Relaxed structures: Ga2AlN3

Biaxial strain was applied to Ga2AlN3 in the (10-10) plane. Positive strain is tensile. The atoms and the rest of the lattice relaxed, so that the only stress is the imposed one.

Ga2AlN3 (P63mc), -1% biaxial strain in the (10-10) plane, relaxed in PBEsol (VASP):
{"group": "Cmc2_1", "cell": {"a": 3.126, "b": 5.505, "c": 15.223}, "sites": [["Al", "4a", 0, 0.1662, 0.16], ["Ga", "4a", 0, 0.166, 0.4952], ["Ga", "4a", 0, 0.1663, 0.826], ["N", "4a", 0, 0.1648, 0.2839], ["N", "4a", 0, 0.1651, 0.6231], ["N", "4a", 0, 0.1651, 0.9535]]}

Ga2AlN3 (P63mc), -2% biaxial strain in the (10-10) plane, relaxed in PBEsol (VASP):
{"group": "Cmc2_1", "cell": {"a": 3.095, "b": 5.542, "c": 15.069}, "sites": [["Al", "4a", 0, 0.1658, 0.1597], ["Ga", "4a", 0, 0.1652, 0.495], ["Ga", "4a", 0, 0.1659, 0.8256], ["N", "4a", 0, 0.1629, 0.2841], ["N", "4a", 0, 0.1635, 0.6234], ["N", "4a", 0, 0.1636, 0.9538]]}

Ga2AlN3 (P63mc), -3% biaxial strain in the (10-10) plane, relaxed in PBEsol (VASP):
{"group": "Cmc2_1", "cell": {"a": 3.063, "b": 5.581, "c": 14.915}, "sites": [["Al", "4a", 0, 0.1653, 0.1594], ["Ga", "4a", 0, 0.1644, 0.4947], ["Ga", "4a", 0, 0.1654, 0.8253], ["N", "4a", 0, 0.1611, 0.2844], ["N", "4a", 0, 0.1619, 0.6238], ["N", "4a", 0, 0.1621, 0.9542]]}

Ga2AlN3 (P63mc), -3% biaxial strain in the (10-10) plane, other dimensions held, relaxed in PBEsol (VASP):
{"group": "Cmc2_1", "cell": {"a": 3.063, "b": 5.469, "c": 14.915}, "sites": [["Al", "4a", 0, 0.1658, 0.1597], ["Ga", "4a", 0, 0.1651, 0.495], ["Ga", "4a", 0, 0.1659, 0.8256], ["N", "4a", 0, 0.1631, 0.2841], ["N", "4a", 0, 0.1636, 0.6235], ["N", "4a", 0, 0.1639, 0.9538]]}
